Crystal record: Ga5AlN6 (R3)

The starting structure is that of GaN (P6_3mc), with 1/6 of the Ga replaced by Al in one ordered arrangement.

How was it computed?
We optimised the atoms and lattice with plane-wave PBE, keeping the symmetry. For comparison we relaxed it with the machine-learned potential PET-OMat-S and r2SCAN.

Computing times, on virtual CPUs of a shared Intel Xeon (Granite Rapids) server
Method | k-points | One run
PBE | 6×6×6 | 76 s on 1 CPU
r2SCAN | 6×6×6 | 68 s on 1 CPU
r2SCANh | 3×3×3 | 4.7 min on 1 CPU
PET-OMat-S | n/a | under 1 s on 1 CPU
One run is the wall time to compute the 12-atom cell from scratch, at fixed geometry with those k-points, plus any analysis of its bands, orbitals and charges, which differs between methods.

The hardness isn't simulated, but is estimated as 0.151 times the shear modulus, by Teter's empirical rule. In tests on known covalent crystals, that was typically within 20% of the measured hardness, and at times 50% off. It leaves out the hardening of real samples by alloying, dopants and other defects.

What does the calculation predict?
Property | PBE | PET-OMat-S | r2SCAN
Formation energy (eV/atom) | −0.596 | −0.675 | −0.815
Bulk modulus (GPa) | 176 | 172 | n/a
Vickers hardness estimate (GPa) | 16.1 | 17.3 | n/a
Shear modulus (GPa) | 106 | 115 | n/a

The tight-binding model GFN1-xTB disagrees on the Vickers hardness estimate, giving 7.8 GPa.

What is known of its stability?
At 0 K, PBE finds no imaginary vibration at the zone centre.

Where are the atoms?
The crystal is trigonal (R3). Its primitive cell in POSCAR format:
Ga5AlN6
1.0
2.7734 1.6012 5.2104
-2.7734 1.6012 5.2104
0 -3.2024 5.2104
N Al Ga
6 1 5
Direct
0.3752 0.3752 0.3752
0.5327 0.206 0.8826
0.707 0.707 0.707
0.8826 0.5327 0.206
0.0444 0.0444 0.0444
0.206 0.8826 0.5327
0.1672 0.1672 0.1672
0.5011 0.5011 0.5011
0.3316 0.0016 0.6675
0.8332 0.8332 0.8332
0.6675 0.3316 0.0016
0.0016 0.6675 0.3316